Crystal record: Fe2Co7Pd (P3m1)

Fe2Co7Pd was built from Fe2Co7Ni (P3m1; itself made from Co by substitution) by replacing Ni by Pd.

VASP relaxed the cell in PBE, with PBE PAW potentials (Fe, Co, Pd), a 500 eV cutoff, Gaussian smearing of 0.1 eV. That geometry also served for r2SCAN (VASP). A copy was also relaxed with the machine-learned potential PET-OMat-S.

Computing times, on virtual CPUs of a shared server
Method | k-points | One run
PBE (VASP) | 14×14×2 | 2.3 min on 12 CPUs
r2SCAN (VASP) | 14×14×2 | 15 min on 12 CPUs
PET-OMat-S | n/a | 1 s on 1 CPU
One run is the wall time to compute the 10-atom cell from scratch, at fixed geometry with those k-points, plus any analysis of its bands, orbitals and charges, which differs between methods.

The density of states is a broadened average over interpolated bands, and can be 20% or more from the value at the Fermi level itself. The spins were started parallel, and another order may lie lower.

data_Fe2Co7Pd
_symmetry_space_group_name_H-M 'P3m1'
_symmetry_Int_Tables_number 156
_cell_length_a 2.542
_cell_length_b 2.542
_cell_length_c 20.687
_cell_angle_alpha 90
_cell_angle_beta 90
_cell_angle_gamma 120
loop_
_atom_site_label
_atom_site_fract_x
_atom_site_fract_y
_atom_site_fract_z
Fe1 0.3333 0.6667 0.3499
Fe2 0 0 0.6471
Co1 0 0 0.0595
Co2 0.3333 0.6667 0.1539
Co3 0 0 0.2505
Co4 0 0 0.4508
Co5 0.3333 0.6667 0.5461
Co6 0.3333 0.6667 0.7486
Co7 0 0 0.8427
Pd1 0.3333 0.6667 0.951

Property | PBE | PET-OMat-S | r2SCAN
Formation energy (eV/atom) | 0.081 | 0.067 | n/a
Spin moment per atom (μB) | 1.66 | n/a | 1.85
Volume per atom (Å³) | 11.57 | 11.55 | n/a
Bulk modulus (GPa) | n/a | 147 | n/a
Density of states at E_F (states/eV per atom) | 1.06 | n/a | 0.80

It has no band gap in PBE, and the states at the Fermi level are mainly Co d and Fe d.

At 0 K, PET-OMat-S finds no imaginary vibration at the zone centre. In PBE it is unstable against its elements.